Relaxed structures: MgCdO2

The crystal structure of MgCdO2 was changed from R-3m to I-42d or R3m. The composition was held, and the atoms and the lattice relaxed within each structure's symmetry.

MgCdO2 (R-3m), relaxed in r2SCAN+D4 (our DFT code):
{"group": "R-3m", "cell": {"a": 3.13, "c": 15.679}, "sites": [["Cd", "3b", 0, 0, 0.5], ["Mg", "3a", 0, 0, 0], ["O", "6c", 0, 0, 0.2606]]}

MgCdO2 (R3m), relaxed in r2SCAN (our DFT code):
{"group": "R3m", "cell": {"a": 3.37, "c": 17.021}, "sites": [["Cd", "3a", 0, 0, 0.4963], ["Mg", "3a", 0, 0, 0.9998], ["O", "3a", 0, 0, 0.3674], ["O", "3a", 0, 0, 0.8856]]}

MgCdO2 (R3m), relaxed in PBEsol+D3(BJ) (VASP):
{"group": "R3m", "cell": {"a": 3.345, "c": 16.916}, "sites": [["Cd", "3a", 0, 0, 0.5043], ["Mg", "3a", 0, 0, 0.9997], ["O", "3a", 0, 0, 0.1141], ["O", "3a", 0, 0, 0.6329]]}

MgCdO2 (R3m), relaxed in LAK (VASP):
{"group": "R3m", "cell": {"a": 3.407, "c": 17.202}, "sites": [["Cd", "3a", 0, 0, 0.5033], ["Mg", "3a", 0, 0, 0.0007], ["O", "3a", 0, 0, 0.1137], ["O", "3a", 0, 0, 0.6333]]}

MgCdO2 (R3m), relaxed in LDA (CP2K):
{"group": "R3m", "cell": {"a": 3.356, "c": 16.874}, "sites": [["Cd", "3a", 0, 0, 0.4962], ["Mg", "3a", 0, 0, 0.0002], ["O", "3a", 0, 0, 0.3675], ["O", "3a", 0, 0, 0.885]]}
